Crystal record: CsTlNiSe2 (Imm2)

CsTlNiSe2 was modelled from CsKPdSe2 (Imm2) by replacing K by Tl, then replacing Pd by Ni.

Structure relaxed by HSE06 in our DFT code. Relaxed separately: r2SCAN (our DFT code) and the machine-learned potential MACE-MPA-0+D3(BJ).

Computing times, on virtual CPUs of a shared AMD EPYC server
Method | k-points | One run
HSE06 (our DFT code) | 7×7×7 | 2.4 min on 6 CPUs
HSE06 (VASP) | 4×4×4 | not given
r2SCAN (our DFT code) | 7×7×7 | 93 s on 1 CPU
r2SCAN+rVV10 (our DFT code) | 7×7×7 | 43 s on 1 CPU
r2SCAN-L (VASP) | 7×7×7 | not given
Hartree-Fock (VASP) | 4×4×4 | not given
MACE-MPA-0+D3(BJ) | n/a | under 1 s on 1 CPU
PBEsol+DMFT (w2dynamics) | 10×10×10 | not given
One run is the wall time to compute the 5-atom cell from scratch, at fixed geometry with those k-points, plus any analysis of its bands, orbitals and charges, which differs between methods. Semilocal runs correct the energies, forces and stresses of HSE06 (VASP) for a coarse k-mesh, and a single run's time leaves them out. DMFT's k-points and times are for primitive cells, which can have fewer atoms, and one run covers its bands and all the iterations of its loop.

The properties listed below are for a state with no moment on Ni. Spin-orbit coupling is left out of the properties listed below, though the crystal holds Tl.

The crystal is orthorhombic (Imm2). Its primitive cell in POSCAR format:
CsTlNiSe2
1.0
-1.8051 4.109 5.0157
1.8051 -4.109 5.0157
1.8051 4.109 -5.0157
Tl Se Ni Cs
1 2 1 1
Direct
0.5848 0.5848 0
0.5072 0.3196 0.1876
0.132 0.3196 0.8124
0.3199 0.8199 0.5
0.9899 0.9899 0

Band gap (eV): HSE06 gives 1.04, r2SCAN gives 0.41
Formation energy (eV/atom): HSE06 gives −0.685, r2SCAN gives −0.656, MACE-MPA-0+D3(BJ) gives −0.553
Volume per atom (Å³): HSE06 gives 29.76, r2SCAN gives 29.41, MACE-MPA-0+D3(BJ) gives 28.34
Harmonic-mean electron mass (m_e): r2SCAN gives 0.642

In HSE06 the gap is indirect; the valence edge is mainly Se p and Ni d. Hartree-Fock typically makes a semiconductor's gap 5.9 eV too wide. Hartree-Fock in the program VASP disagrees on the band gap, giving 5.64 eV. Local-orbital PBEsol in the program SIESTA disagrees on the band gap, giving 0.03 eV. Dynamical mean-field theory (PBEsol+DMFT in w2dynamics; U = 8.5 eV and J = 0.93 eV on Ni d; a static U of 3 eV on Se p) describes the paramagnet at 600 K. Such results depend on U and J, and a gap is typically 0.6 eV off. The paramagnet is an insulator, whose states are 75% Ni d just below the gap and 29% just above. It has a gap of about 0.4 eV and no large unscreened d moment.

At 0 K, PBEsol in our DFT code finds it unstable against strain.